Relaxed structures from a DFT study of Zr on Si's site in Si (Fd-3m)

They can include metastable forms and reference structures, such as a clean host or a free molecule. Learned potentials proposed many of the starting structures, and made any amorphous part.

A periodic cell (Si53Zr, charge -1, net moment 1 μB), relaxed in DD-RSH-CAM:
54
Lattice="8.1665 -8.1665 0 8.1665 0 8.1665 0 -8.1665 8.1665" pbc="T T T"
Zr 8.25 -6.963 1.346
Si 1.988 -0.596 1.931
Si 4.783 -3.428 1.963
Si 6.704 -5.31 2.819
Si 8.918 -10.217 3.349
Si 6.127 -7.559 3.435
Si 3.442 -4.779 3.373
Si 7.552 -8.892 4.731
Si 10.283 -6.199 4.743
Si 2.061 -3.435 4.718
Si 4.821 -0.704 4.712
Si 4.749 -6.146 4.787
Si 7.527 -3.427 4.757
Si 8.902 -12.957 6.116
Si 6.134 -10.203 6.101
Si 11.602 -10.229 6.077
Si 8.872 -7.504 6.116
Si 6.149 -4.784 6.123
Si 3.351 -7.472 6.186
Si 7.529 -11.564 7.418
Si 12.937 -6.185 7.408
Si 4.76 -8.853 7.465
Si 10.239 -8.878 7.454
Si 7.506 -6.143 7.478
Si 4.784 -3.415 7.462
Si 10.224 -3.41 7.459
Si 1.896 -6.224 7.583
Si 7.613 -0.557 7.55
Si 6.141 -12.965 8.711
Si 11.561 -12.967 8.77
Si 3.372 -10.185 8.83
Si 8.858 -10.222 8.832
Si 14.343 -10.194 8.764
Si 6.13 -7.503 8.836
Si 11.581 -7.496 8.828
Si 8.867 -4.771 8.833
Si 10.247 -11.586 10.161
Si 7.496 -8.862 10.192
Si 12.961 -8.874 10.152
Si 4.759 -6.13 10.175
Si 10.22 -6.137 10.192
Si 7.502 -3.389 10.171
Si 11.604 -15.725 11.527
Si 14.313 -12.941 11.533
Si 6.15 -10.269 11.536
Si 8.962 -12.975 11.584
Si 11.581 -10.206 11.565
Si 8.857 -7.499 11.567
Si 12.951 -11.584 12.9
Si 10.217 -8.855 12.934
Si 7.494 -6.129 12.92
Si 14.334 -15.72 14.276
Si 11.583 -12.948 14.27
Si 8.842 -10.191 14.331
